Relaxed structures: Ti2PtNiSi2

One point defect at a time was put into Ti2PtNiSi2: Si vacancy (site 2 of 2); Ti vacancy (next to 4 Ni, 2 Pt, 5 Si and 4 Ti); Ti-on-Pt antisite. The perfect cell has 24 atoms. Its lattice was held, and the atoms relaxed.

A neutral Si vacancy (site 2 of 2) in Ti2PtNiSi2 (Pmc21), 24-atom cell, relaxed in PBE (VASP):
23
Lattice="-3.7295 0 -6.2769 3.7295 0 -6.2769 3.7295 -7.2288 0" pbc="T T T"
Si 1.865 -4.491 -11.128
Si -0.006 -1.006 -10.897
Ni 1.865 -2.265 -10.317
Ti 1.865 -6.666 -9.59
Ti 3.71 -4.085 -9.315
Pt -0.006 -1.342 -8.472
Si 1.865 -2.772 -7.922
Si 3.73 -6.224 -7.772
Ni 1.865 -4.982 -7.272
Ni 5.594 -5.005 -7.249
Ti -1.865 -0.555 -6.441
Ti 1.865 -0.513 -6.399
Ti 0.118 -3.167 -6.078
Ti 3.611 -3.167 -6.078
Pt 0.153 -5.828 -5.314
Pt 3.577 -5.828 -5.314
Si 0.006 -1.006 -4.62
Ni 1.865 -2.247 -4
Ti 1.865 -6.682 -3.352
Ti 3.749 -4.085 -3.038
Pt 0.006 -1.342 -2.195
Si 1.865 -2.829 -1.621
Si 3.729 -6.224 -1.495

A neutral Ti vacancy (next to 4 Ni, 2 Pt, 5 Si and 4 Ti) in Ti2PtNiSi2 (Pmc21), 24-atom cell, relaxed in PBE (VASP):
23
Lattice="-3.7295 0 -6.2769 3.7295 0 -6.2769 3.7295 -7.2288 0" pbc="T T T"
Si 1.918 -4.354 -11.168
Si 0 -0.965 -10.875
Ni 1.83 -2.223 -10.3
Ti 1.82 -6.654 -9.599
Ti 3.73 -4.106 -9.246
Pt 0 -1.396 -8.423
Si 1.838 -2.814 -7.856
Si 3.73 -6.279 -7.772
Ni 1.901 -5.008 -7.228
Ni 5.558 -5.008 -7.228
Ti -1.875 -0.571 -6.433
Ti 1.875 -0.571 -6.433
Ti 3.73 -3.086 -6.115
Pt 0 -5.865 -5.324
Pt 3.73 -5.86 -5.338
Si 1.811 -4.354 -4.891
Si 0 -1.085 -4.662
Ni 1.9 -2.223 -4.023
Ti 1.909 -6.654 -3.323
Ti 3.73 -4.124 -3.015
Pt 0 -1.358 -2.239
Si 1.892 -2.814 -1.579
Si 3.73 -6.254 -1.461

A neutral Ti-on-Pt antisite in Ti2PtNiSi2 (Pmc21), 24-atom cell, relaxed in PBE (VASP):
24
Lattice="-3.7295 0 -6.2769 3.7295 0 -6.2769 3.7295 -7.2288 0" pbc="T T T"
Si 1.818 -4.382 -11.056
Si 0 -0.973 -10.884
Ni 1.859 -2.227 -10.311
Ti 1.899 -6.699 -9.602
Ti 3.73 -4.133 -9.337
Pt 0 -1.381 -8.459
Si 1.876 -2.811 -7.917
Si 3.73 -6.236 -7.77
Ni 1.843 -4.997 -7.18
Ni 5.616 -4.997 -7.18
Ti -1.927 -0.569 -6.454
Ti 1.927 -0.569 -6.454
Ti 0 -3.067 -6.082
Ti 3.73 -3.108 -6.126
Pt 3.73 -5.894 -5.359
Ti 0 -5.826 -5.347
Si 1.911 -4.382 -4.779
Si 0 -0.98 -4.645
Ni 1.87 -2.227 -4.034
Ti 1.831 -6.699 -3.325
Ti 3.73 -4.104 -2.918
Pt 0 -1.384 -2.255
Si 1.854 -2.811 -1.64
Si 3.73 -6.286 -1.53
